Relaxed structures: Ga3Al2Sb5

In Ga3Al2Sb5, every Ga atom was replaced by B or In. Each began in the structure of Ga3Al2Sb5, and the atoms and the lattice relaxed within its symmetry.

Ga3Al2Sb5 (I-4m2), relaxed in AM05 (SIESTA):
{"group": "I-4m2", "cell": {"a": 4.367, "c": 30.75}, "sites": [["Al", "4e", 0, 0, 0.3999], ["Ga", "2a", 0, 0, 0], ["Ga", "4e", 0, 0, 0.2002], ["Sb", "2c", 0, 0.5, 0.25], ["Sb", "4f", 0, 0.5, 0.05], ["Sb", "4f", 0, 0.5, 0.6502]]}

B3Al2Sb5 (I-4m2), relaxed in PBE (VASP):
{"group": "I-4m2", "cell": {"a": 3.966, "c": 29.014}, "sites": [["Al", "4e", 0, 0, 0.3968], ["B", "2a", 0, 0, 0], ["B", "4e", 0, 0, 0.2065], ["Sb", "2c", 0, 0.5, 0.25], ["Sb", "4f", 0, 0.5, 0.044], ["Sb", "4f", 0, 0.5, 0.6624]]}

B3Al2Sb5 (I-4m2), relaxed in AM05 (SIESTA):
{"group": "I-4m2", "cell": {"a": 3.937, "c": 28.837}, "sites": [["Al", "4e", 0, 0, 0.1031], ["B", "2b", 0, 0, 0.5], ["B", "4e", 0, 0, 0.2938], ["Sb", "2d", 0, 0.5, 0.75], ["Sb", "4f", 0, 0.5, 0.1623], ["Sb", "4f", 0, 0.5, 0.544]]}

In3Al2Sb5 (I-4m2), relaxed in PBE (VASP):
{"group": "I-4m2", "cell": {"a": 4.575, "c": 32.306}, "sites": [["Al", "4e", 0, 0, 0.4013], ["In", "2a", 0, 0, 0], ["In", "4e", 0, 0, 0.1976], ["Sb", "2c", 0, 0.5, 0.25], ["Sb", "4f", 0, 0.5, 0.0528], ["Sb", "4f", 0, 0.5, 0.6447]]}

In3Al2Sb5 (I-4m2), relaxed in AM05 (SIESTA):
{"group": "I-4m2", "cell": {"a": 4.528, "c": 31.974}, "sites": [["Al", "4e", 0, 0, 0.4012], ["In", "2a", 0, 0, 0], ["In", "4e", 0, 0, 0.1977], ["Sb", "2c", 0, 0.5, 0.25], ["Sb", "4f", 0, 0.5, 0.0528], ["Sb", "4f", 0, 0.5, 0.6448]]}

In3Al2Sb5 (I-4m2), held on the lattice of Ga3Al2Sb5, relaxed in PBE (VASP):
{"group": "I-4m2", "cell": {"a": 4.408, "c": 31.013}, "sites": [["Al", "4e", 0, 0, 0.4013], ["In", "2a", 0, 0, 0], ["In", "4e", 0, 0, 0.1974], ["Sb", "2c", 0, 0.5, 0.25], ["Sb", "4f", 0, 0.5, 0.053], ["Sb", "4f", 0, 0.5, 0.6444]]}

In3Al2Sb5 (I-4m2), held on the lattice of Ga3Al2Sb5, relaxed in AM05 (SIESTA):
{"group": "I-4m2", "cell": {"a": 4.367, "c": 30.751}, "sites": [["Al", "4e", 0, 0, 0.4013], ["In", "2a", 0, 0, 0], ["In", "4e", 0, 0, 0.1975], ["Sb", "2c", 0, 0.5, 0.25], ["Sb", "4f", 0, 0.5, 0.053], ["Sb", "4f", 0, 0.5, 0.6445]]}
